Computed properties of K4TeO5 (P-1)

This crystal was built from Na4TeO5 (P-1) by replacing Na by K.

VASP relaxed the cell in PBEsol, with PBE PAW potentials (O, K_sv, Te), a 520 eV cutoff, Gaussian smearing of 0.02 eV. That geometry also served for the hybrid PBE0 (VASP) and SCAN (VASP). A copy was also relaxed with the machine-learned potential SevenNet-0.

Computing times, on virtual CPUs of a shared server
Method | k-points | One run
PBEsol (VASP) | 4×4×3 | 9.7 min on 2 CPUs
SCAN (VASP) | 4×4×3 | 7.3 min on 8 CPUs
PBE0 (VASP) | 2×2×2 | 7.3 min on 16 CPUs
SevenNet-0 | n/a | under 1 s on 1 CPU
One run is the wall time to compute the 20-atom cell from scratch, at fixed geometry with those k-points, plus any analysis of its bands, orbitals and charges, which differs between methods.

Spin-orbit coupling is left out of the properties listed below, though the crystal holds Te.

Property | Method and value
Band gap (eV) | PBEsol gives 1.88, PBE0 gives 4.22, SCAN gives 2.33
Formation energy (eV/atom) | PBEsol gives −1.533, SevenNet-0 gives −1.485
Volume per atom (Å³) | PBEsol gives 16.68, SevenNet-0 gives 17.71
Bulk modulus (GPa) | SevenNet-0 gives 34
Harmonic-mean electron mass (m_e) | PBEsol gives 0.480

In PBEsol the gap is indirect; the valence edge is mainly O p; the conduction edge is mainly O p and Te s.

At 0 K, SevenNet-0 finds a vibration that is very soft or unstable.

The crystal is triclinic, P-1 (No. 2), with a = 6.388 Å, b = 6.396 Å, c = 9.320 Å, α = 99.8°, β = 109.4°, γ = 104.7°. Its sites are O 2i (0.216, 0.198, 0.849), 2i (0.085, 0.203, 0.368), 2i (0.402, 0.206, 0.230), 2i (0.937, 0.171, 0.033), 2i (0.233, 0.809, 0.294); K 2i (0.309, 0.523, 0.098), 2i (0.121, 0.511, 0.715), 2i (0.700, 0.000, 0.404), 1h (1/2, 1/2, 1/2), 1d (1/2, 0, 0); Te 2i (0.092, 0.004, 0.190). Te has 6 O at 1.93 to 2.11 Å.